Computed properties of HfSb2 (Pnma)

HfSb2 was built from HfAs2 (Pnma) by replacing As by Sb.

The geometry is from r2SCAN (VASP, 450 eV cutoff) under symmetry constraints. Single-point runs followed with the hybrid HSE06 (VASP). Values from PBEsol (VASP) and the machine-learned potential MACE-MPA-0 follow a separate relaxation.

Computing times, on virtual CPUs of a shared Intel Xeon server
Method | k-points | One run
r2SCAN (VASP) | 5×9×4 | not given
r2SCAN (GPAW) | 5×9×4 | 12 min on 8 CPUs
PBEsol (VASP) | 5×9×4 | not given
LAK (VASP) | 5×9×4 | not given
OFR2 (VASP) | 5×9×4 | not given
HSE06 (VASP) | 6×10×4 | not given
MACE-MPA-0 | n/a | under 1 s on 1 CPU
One run is the wall time to compute the 12-atom cell from scratch, at fixed geometry with those k-points, plus any analysis of its bands, orbitals and charges, which differs between methods. HSE06 (VASP) takes its exact exchange from every second k-point along each axis.

HSE06 tends to make a metal's bands too wide and its moments too large, so a GGA is often nearer to measurement. The density of states is a broadened average over interpolated bands, and can be 20% or more from the value at the Fermi level itself.

The crystal is orthorhombic (Pnma). Its primitive cell in POSCAR format:
HfSb2
1.0
7.4529 0 0
0 4.0149 0
0 0 9.5536
Sb Hf
8 4
Direct
0.5666 0.25 0.3524
0.4334 0.75 0.6476
0.9334 0.75 0.8524
0.0666 0.25 0.1476
0.6307 0.25 0.9539
0.3693 0.75 0.0461
0.8693 0.75 0.4539
0.1307 0.25 0.5461
0.739 0.25 0.6607
0.261 0.75 0.3393
0.761 0.75 0.1607
0.239 0.25 0.8393

At 0 K, MACE-MPA-0 finds no imaginary vibration in a supercell of 24 atoms.

Property | r2SCAN | HSE06 | PBEsol | MACE-MPA-0
Formation energy (eV/atom) | −0.448 | n/a | −0.465 | −0.424
Volume per atom (Å³) | 23.82 | n/a | 23.15 | 23.42
Bulk modulus (GPa) | n/a | n/a | n/a | 99
Density of states within 0.4 eV of E_F (states/eV per atom) | 0.21 | 0.16 | 0.25 | n/a

It has no band gap in r2SCAN, and the states at the Fermi level are mainly Hf d and Sb p. It has none in HSE06 either.